Relaxed structures: Pt2AgCuAl4

In Pt2AgCuAl4, a fraction x of the Pt atoms was replaced by Ni. Every composition used one cell of 16 atoms with 4 of these sites, and the atoms and the lattice relaxed.

Pt2AgCuAl4 (Pmm2), relaxed in r2SCAN (VASP):
{"group": "Pmm2", "cell": {"a": 3.864, "b": 3.868, "c": 7.902}, "sites": [["Ag", "1a", 0, 0, 0.9731], ["Al", "1b", 0, 0.5, 0.7253], ["Al", "1c", 0.5, 0, 0.2858], ["Al", "1c", 0.5, 0, 0.7349], ["Al", "1d", 0.5, 0.5, 0.0249], ["Cu", "1a", 0, 0, 0.4925], ["Pt", "1b", 0, 0.5, 0.241], ["Pt", "1d", 0.5, 0.5, 0.5226]]}

Ni2AgCuAl4 (Pmm2), relaxed in r2SCAN (VASP):
{"group": "Pmm2", "cell": {"a": 3.785, "b": 3.796, "c": 7.465}, "sites": [["Ag", "1a", 0, 0, 0.9904], ["Al", "1b", 0, 0.5, 0.7141], ["Al", "1c", 0.5, 0, 0.2878], ["Al", "1c", 0.5, 0, 0.7226], ["Al", "1d", 0.5, 0.5, 0.0271], ["Cu", "1a", 0, 0, 0.4927], ["Ni", "1b", 0, 0.5, 0.2554], ["Ni", "1d", 0.5, 0.5, 0.51]]}
